Relaxed structures: AgCuAl2Se4

In AgCuAl2Se4, every Se atom was replaced by S or Te. Each began in the structure of AgCuAl2Se4, and the atoms and the lattice relaxed within its symmetry.

AgCuAl2Se4 (I-42m), relaxed in PBEsol (VASP):
{"group": "I-42m", "cell": {"a": 5.593, "c": 11.586}, "sites": [["Ag", "2a", 0, 0, 0], ["Al", "4d", 0, 0.5, 0.25], ["Cu", "2b", 0, 0, 0.5], ["Se", "8i", 0.2351, 0.2351, 0.6293]]}

AgCuAl2Se4 (I-42m), relaxed in PBEsol+D3(BJ) (GPAW):
{"group": "I-42m", "cell": {"a": 5.541, "c": 11.477}, "sites": [["Ag", "2a", 0, 0, 0], ["Al", "4d", 0, 0.5, 0.25], ["Cu", "2b", 0, 0, 0.5], ["Se", "8i", 0.2353, 0.2353, 0.6291]]}

AgCuAl2Se4 (I-42m), relaxed in r2SCAN+rVV10 (our DFT code):
{"group": "I-42m", "cell": {"a": 5.575, "c": 11.707}, "sites": [["Ag", "2a", 0, 0, 0], ["Al", "4d", 0, 0.5, 0.25], ["Cu", "2b", 0, 0, 0.5], ["Se", "8i", 0.2345, 0.2345, 0.6315]]}

AgCuAl2Se4 (I-42m), relaxed in HISS (our DFT code):
{"group": "I-42m", "cell": {"a": 5.569, "c": 11.888}, "sites": [["Ag", "2a", 0, 0, 0], ["Al", "4d", 0, 0.5, 0.25], ["Cu", "2b", 0, 0, 0.5], ["Se", "8i", 0.236, 0.236, 0.634]]}

AgCuAl2Se4 (I-42m), relaxed in LDA (CP2K):
{"group": "I-42m", "cell": {"a": 5.555, "c": 11.482}, "sites": [["Ag", "2a", 0, 0, 0], ["Al", "4d", 0, 0.5, 0.25], ["Cu", "2b", 0, 0, 0.5], ["Se", "8i", 0.2351, 0.2351, 0.6292]]}

AgCuAl2S4 (I-42m), relaxed in PBEsol+D3(BJ) (GPAW):
{"group": "I-42m", "cell": {"a": 5.262, "c": 10.903}, "sites": [["Ag", "2a", 0, 0, 0], ["Al", "4d", 0, 0.5, 0.25], ["Cu", "2b", 0, 0, 0.5], ["S", "8i", 0.2338, 0.2338, 0.6319]]}

AgCuAl2S4 (I-42m), relaxed in r2SCAN+rVV10 (our DFT code):
{"group": "I-42m", "cell": {"a": 5.291, "c": 11.137}, "sites": [["Ag", "2a", 0, 0, 0], ["Al", "4d", 0, 0.5, 0.25], ["Cu", "2b", 0, 0, 0.5], ["S", "8i", 0.2329, 0.2329, 0.6345]]}

AgCuAl2S4 (I-42m), relaxed in HISS (our DFT code):
{"group": "I-42m", "cell": {"a": 5.283, "c": 11.339}, "sites": [["Ag", "2a", 0, 0, 0], ["Al", "4d", 0, 0.5, 0.25], ["Cu", "2b", 0, 0, 0.5], ["S", "8i", 0.2346, 0.2346, 0.6371]]}

AgCuAl2Te4 (I-42m), relaxed in PBEsol+D3(BJ) (GPAW):
{"group": "I-42m", "cell": {"a": 5.998, "c": 12.147}, "sites": [["Ag", "2a", 0, 0, 0], ["Al", "4d", 0, 0.5, 0.25], ["Cu", "2b", 0, 0, 0.5], ["Te", "8i", 0.2376, 0.2376, 0.6232]]}

AgCuAl2Te4 (I-42m), relaxed in r2SCAN+rVV10 (our DFT code):
{"group": "I-42m", "cell": {"a": 6.067, "c": 12.406}, "sites": [["Ag", "2a", 0, 0, 0], ["Al", "4d", 0, 0.5, 0.25], ["Cu", "2b", 0, 0, 0.5], ["Te", "8i", 0.2369, 0.2369, 0.6253]]}

AgCuAl2Te4 (I-42m), relaxed in HISS (our DFT code):
{"group": "I-42m", "cell": {"a": 6.063, "c": 12.56}, "sites": [["Ag", "2a", 0, 0, 0], ["Al", "4d", 0, 0.5, 0.25], ["Cu", "2b", 0, 0, 0.5], ["Te", "8i", 0.238, 0.238, 0.6278]]}

AgCuAl2Te4 (I-42m), relaxed in LDA (CP2K):
{"group": "I-42m", "cell": {"a": 6.031, "c": 12.26}, "sites": [["Ag", "2a", 0, 0, 0], ["Al", "4d", 0, 0.5, 0.25], ["Cu", "2b", 0, 0, 0.5], ["Te", "8i", 0.2374, 0.2374, 0.6242]]}

AgCuAl2S4 (I-42m), held on the lattice of AgCuAl2Se4, relaxed in r2SCAN (our DFT code):
{"group": "I-42m", "cell": {"a": 5.596, "c": 11.771}, "sites": [["Ag", "2a", 0, 0, 0], ["Al", "4d", 0, 0.5, 0.25], ["Cu", "2b", 0, 0, 0.5], ["S", "8i", 0.2339, 0.2339, 0.639]]}

AgCuAl2S4 (I-42m), held on the lattice of AgCuAl2Se4, relaxed in PBEsol (VASP):
{"group": "I-42m", "cell": {"a": 5.593, "c": 11.586}, "sites": [["Ag", "2a", 0, 0, 0], ["Al", "4d", 0, 0.5, 0.25], ["Cu", "2b", 0, 0, 0.5], ["S", "8i", 0.2342, 0.2342, 0.6354]]}

AgCuAl2S4 (I-42m), held on the lattice of AgCuAl2Se4, relaxed in PBEsol+D3(BJ) (GPAW):
{"group": "I-42m", "cell": {"a": 5.541, "c": 11.477}, "sites": [["Ag", "2a", 0, 0, 0], ["Al", "4d", 0, 0.5, 0.25], ["Cu", "2b", 0, 0, 0.5], ["S", "8i", 0.2343, 0.2343, 0.6346]]}

AgCuAl2S4 (I-42m), held on the lattice of AgCuAl2Se4, relaxed in r2SCAN+rVV10 (our DFT code):
{"group": "I-42m", "cell": {"a": 5.575, "c": 11.707}, "sites": [["Ag", "2a", 0, 0, 0], ["Al", "4d", 0, 0.5, 0.25], ["Cu", "2b", 0, 0, 0.5], ["S", "8i", 0.2338, 0.2338, 0.6382]]}

AgCuAl2S4 (I-42m), held on the lattice of AgCuAl2Se4, relaxed in HISS (our DFT code):
{"group": "I-42m", "cell": {"a": 5.569, "c": 11.889}, "sites": [["Ag", "2a", 0, 0, 0], ["Al", "4d", 0, 0.5, 0.25], ["Cu", "2b", 0, 0, 0.5], ["S", "8i", 0.2366, 0.2366, 0.642]]}

AgCuAl2S4 (I-42m), held on the lattice of AgCuAl2Se4, relaxed in HSE06 (VASP):
{"group": "I-42m", "cell": {"a": 5.584, "c": 11.922}, "sites": [["Ag", "2a", 0, 0, 0], ["Al", "4d", 0, 0.5, 0.25], ["Cu", "2b", 0, 0, 0.5], ["S", "8i", 0.2362, 0.2362, 0.6412]]}

AgCuAl2S4 (I-42m), held on the lattice of AgCuAl2Se4, relaxed in LDA (CP2K):
{"group": "I-42m", "cell": {"a": 5.555, "c": 11.482}, "sites": [["Ag", "2a", 0, 0, 0], ["Al", "4d", 0, 0.5, 0.25], ["Cu", "2b", 0, 0, 0.5], ["S", "8i", 0.2338, 0.2338, 0.6345]]}
